Computed properties of TlSrBr3 (R3c)

This crystal was modelled from TlPbBr3 (R3c) by replacing Pb by Sr.

Structure relaxed by r2SCAN in our DFT code. Also run on that structure: the hybrid HSE06 (VASP). Relaxed separately: PBEsol (our DFT code) and r2SCAN+rVV10 (our DFT code).

Computing times, on virtual CPUs of a shared AMD EPYC server
Method | k-points | One run
r2SCAN (our DFT code) | 4×4×4 | 62 s on 1 CPU
PBEsol (our DFT code) | 4×4×4 | 29 s on 1 CPU
r2SCAN+rVV10 (our DFT code) | 4×4×4 | 29 s on 1 CPU
HSE06 (VASP) | 2×2×2 | not given
HSEsol (VASP) | 2×2×2 | not given
One run is the wall time to compute the 10-atom cell from scratch, at fixed geometry with those k-points, plus any analysis of its bands, orbitals and charges, which differs between methods.

Spin-orbit coupling is left out of the properties listed below, though the crystal holds Tl. The formation energy's elemental references include the Br2 molecule.

Property | r2SCAN | HSE06 | PBEsol | r2SCAN+rVV10
Band gap (eV) | 4.53 | 4.99 | 3.92 | 4.43
Formation energy (eV/atom) | −1.935 | n/a | −1.707 | −1.974
Volume per atom (Å³) | 39.21 | n/a | 37.69 | 37.92
Mean static permittivity | 9.0 | n/a | 9.0 | n/a
Bulk modulus (GPa) | n/a | n/a | 20 | n/a
Harmonic-mean electron mass (m_e) | 1.108 | n/a | 1.113 | 1.222
Harmonic-mean hole mass (m_e) | 2.18 | n/a | 1.75 | 2.43
Mean electronic permittivity | 3.19 | n/a | 3.53 | n/a
Shear modulus (GPa) | n/a | n/a | 5 | n/a

In r2SCAN the gap is indirect; the valence edge is mainly Br p and Tl s; the conduction edge is mainly Tl p.

At 0 K, r2SCAN finds no imaginary vibration at the zone centre.

The crystal is trigonal (R3c). Its primitive cell in extended XYZ format, in Å:
10
Lattice="4.07 2.3498 6.8326 -4.07 2.3498 6.8326 0 -4.6996 6.8326" pbc="T T T"
Br -1.473 -1.862 7.856
Br -0.876 2.206 7.856
Br 2.349 -0.345 7.856
Br -3.194 -0.144 11.272
Br 1.721 -2.694 11.272
Br 1.473 2.838 11.272
Tl 0 0 0.015
Tl 0 0 10.264
Sr 0 0 16.167
Sr 0 0 5.918

Sr has 6 Br at 3.03 to 3.06 Å; Tl has 6 Br at 3.35 to 3.38 Å.